Crystal record: LiMgTeI (P3m1)

LiMgTeI was built from NaMgTeI (P3m1) by replacing Na by Li.

How was it computed?
VASP relaxed the cell in r2SCAN, with PBE PAW potentials (Li_sv, Mg, Te, I), a 520 eV cutoff, Gaussian smearing of 0.02 eV. That geometry also served for RPA@r2SCAN (VASP). A copy was also relaxed with PBEsol (VASP).

Computing times, on virtual CPUs of a shared Intel Xeon server
Method | k-points | One run
r2SCAN (VASP) | 8×8×4 | 1.8 min on 1 CPU
PBEsol (VASP) | 8×8×4 | 47 s on 1 CPU
TPSS (VASP) | 8×8×4 | 3.4 min on 1 CPU
mBEEF (VASP) | 8×8×4 | 2.1 min on 1 CPU
DD-r2SCANH (VASP) | 4×4×2 | 1.7 min on 1 CPU
HSE06 (VASP) | 4×4×2 | 2.1 min on 1 CPU
RPA@r2SCAN (VASP) | n/a | 36 min on 16 CPUs
One run is the wall time to compute the 4-atom cell from scratch, at fixed geometry with those k-points, plus any analysis of its bands, orbitals and charges, which differs between methods. One run of DD-r2SCANH (VASP) leaves out the run for its permittivity. Semilocal runs correct the energies, forces and stresses of HSE06 (VASP) for a coarse k-mesh, and a single run's time leaves them out. The RPA's time for a cell covers about twenty starts of its program, on the primitive cell and several k-meshes, which count as one run.

Spin-orbit coupling is left out of the properties listed below, though the crystal holds I and Te. The formation energy's elemental references include the I2 molecule. The RPA's numerical error is about 5 meV per atom in a crystal with a clear gap and 15 in one without, or at times three times that, so it doesn't resolve smaller differences.

Where are the atoms?
The crystal is trigonal (P3m1). Its primitive cell in POSCAR format:
LiMgTeI
1.0
4.4135 0 0
-2.2068 3.8222 0
0 0 7.295
Li Mg Te I
1 1 1 1
Direct
0 0 0.9911
0.3333 0.6667 0.4151
0.6667 0.3333 0.2653
0.3333 0.6667 0.7953

What does the calculation predict?
Band gap (eV): r2SCAN gives 3.45, PBEsol gives 2.69
Formation energy (eV/atom): r2SCAN gives −1.230, PBEsol gives −1.055, RPA@r2SCAN gives −1.271
Volume per atom (Å³): r2SCAN gives 30.77, PBEsol gives 29.79
Mean static permittivity: PBEsol gives 11.1
Bulk modulus (GPa): PBEsol gives 25
Harmonic-mean electron mass (m_e): r2SCAN gives 0.223, PBEsol gives 0.198

In r2SCAN the gap is direct; the valence edge is mainly Te p; the conduction edge is mainly Te s and Mg s. The hybrid DD-r2SCANH in the program VASP disagrees on the band gap, giving 4.39 eV.

What is known of its stability?
At 0 K, PBEsol finds no imaginary vibration at the zone centre.